Computed properties of Rb3KSe2Br12 (P-4m2)

Rb3KSe2Br12 was derived from K2SeBr6 (Fm-3m) by replacing 75% of the K by Rb in an ordered pattern.

How was it computed?
VASP relaxed the cell in PBE, with PBE PAW potentials (K_sv, Se, Br, Rb_sv), a 450 eV cutoff, Gaussian smearing of 0.02 eV. A copy was also relaxed with the machine-learned potential PET-OMat-S.

Computing times, on virtual CPUs of a shared server
Method | k-points | One run
PBE (VASP) | 3×3×2 | 4.6 min on 1 CPU
PET-OMat-S | n/a | under 1 s on 1 CPU
One run is the wall time to compute the 18-atom cell from scratch, at fixed geometry with those k-points, plus any analysis of its bands, orbitals and charges, which differs between methods.

The formation energy's elemental references include the Br2 molecule.

Where are the atoms?
The crystal is tetragonal (P-4m2). Its primitive cell in POSCAR format:
Rb3KSe2Br12
1.0
-6.2484 -2.2091 3.8264
0 6.6274 3.8264
-6.235 4.4088 -7.6363
Rb K Se Br
3 1 2 12
Direct
0.5 0 0.25
0 0.5 0.75
0.5 0 0.75
0 0.5 0.25
0 0 0.0022
0.5 0.5 0.4978
0.2585 0.7399 0.4974
0.7601 0.2415 0.0026
0 0 0.2428
0.5 0.5 0.7396
0 0 0.7604
0.5 0.5 0.2572
0.2585 0.2601 0.4974
0.7601 0.7585 0.0026
0.7415 0.7399 0.4974
0.2399 0.2415 0.0026
0.7415 0.2601 0.4974
0.2399 0.7585 0.0026

What is known of its stability?
At 0 K, PET-OMat-S finds a vibration that is very soft or unstable.

What does the calculation predict?
Band gap (eV): PBE gives 1.74
Formation energy (eV/atom): PBE gives −1.013, PET-OMat-S gives −1.061
Volume per atom (Å³): PBE gives 35.14, PET-OMat-S gives 35.47
Harmonic-mean electron mass (m_e): PBE gives 0.423

In PBE the gap is indirect; the valence edge is mainly Br p; the conduction edge is mainly Se p and Br p.